Crystal record: InGa6P3NSb3 (Cm)

InGa6P3NSb3 was built from InGa6As4Sb3 (Cm; itself made from GaAs by substitution) by replacing As by P, then replacing 25% of the P by N in an ordered pattern.

r2SCAN: meta-GGA DFT (VASP), gave the structure
PBEsol: plane-wave DFT (VASP), relaxed for itself
PET-OMat-S: machine-learned potential, relaxed for itself

Computing times, on virtual CPUs of a shared Intel Xeon server
Method | k-points | One run
r2SCAN (VASP) | 8×8×3 | 8.6 min on 16 CPUs
PBEsol (VASP) | 8×8×3 | 4.5 min on 12 CPUs
PET-OMat-S | n/a | under 1 s on 1 CPU
One run is the wall time to compute the 14-atom cell from scratch, at fixed geometry with those k-points, plus any analysis of its bands, orbitals and charges, which differs between methods.

The formation energy's elemental references include orthorhombic P.

The crystal is monoclinic (Cm). Its primitive cell in POSCAR format:
InGa6P3NSb3
1.0
-1.9932 -6.6942 0.0156
1.9932 -6.6942 0.0156
0 1.1287 11.8911
Ga N P In Sb
6 1 3 1 3
Direct
0.9859 0.9859 0.9851
0.3095 0.3095 0.1806
0.5369 0.5369 0.2854
0.8752 0.8752 0.3987
0.1388 0.1388 0.5705
0.439 0.439 0.6932
0.3966 0.3966 0.3242
0.9661 0.9661 0.5866
0.5177 0.5177 0.8821
0.8323 0.8323 0.0717
0.7081 0.7081 0.8978
0.6833 0.6833 0.4479
0.2561 0.2561 0.7528
0.1045 0.1045 0.1734

In has 2 P at 2.54 and 2 Sb at 2.76 Å.

At 0 K, PET-OMat-S finds no imaginary vibration in a supercell of 56 atoms.

Method | Formation energy (eV/atom) | Volume per atom (Å³) | Bulk modulus (GPa)
r2SCAN | −0.212 | 22.67 | n/a
PBEsol | −0.128 | 22.37 | n/a
PET-OMat-S | −0.132 | 23.37 | 57

It has no band gap in r2SCAN.